Relaxed structures: DyCuOSe

Films of DyCuOSe with (101) faces were cut to different thicknesses. Each has the bulk's composition, and bare surfaces. The in-plane lattice was held at the bulk's, and all atoms relaxed.

The (101) surface of DyCuOSe (P4/nmm), 3.5 Å film, spin-polarized, not the ground state, relaxed in PBEsol:
8
Lattice="9.4061 0 0 0 3.8365 0 0 0 16.0226" pbc="T T F"
Se 6.823 0 6.732
O 3.465 0 6.996
Dy 4.542 1.918 7.136
Cu 7.665 1.918 7.652
Cu 8.8 0 8.37
Dy 2.517 0 8.887
O 3.594 1.918 9.026
Se 0.236 1.918 9.291
